Relaxed structures: ZrSi

In ZrSi, every Zr atom was replaced by V, Nb, Hf or Ta. Each began in the structure of ZrSi, and the atoms and the lattice relaxed within its symmetry.

HfSi (Cmmm), unstable to distortion according to a learned potential, relaxed in PBEsol (GPAW):
{"group": "Cmmm", "cell": {"a": 3.864, "b": 4.621, "c": 3.827}, "sites": [["Hf", "2b", 0, 0.5, 0], ["Si", "2d", 0, 0, 0.5]]}

NbSi (Cmmm), held on the lattice of ZrSi, relaxed in PBEsol (GPAW):
{"group": "Cmmm", "cell": {"a": 3.887, "b": 4.667, "c": 3.85}, "sites": [["Nb", "2b", 0, 0.5, 0], ["Si", "2d", 0, 0, 0.5]]}
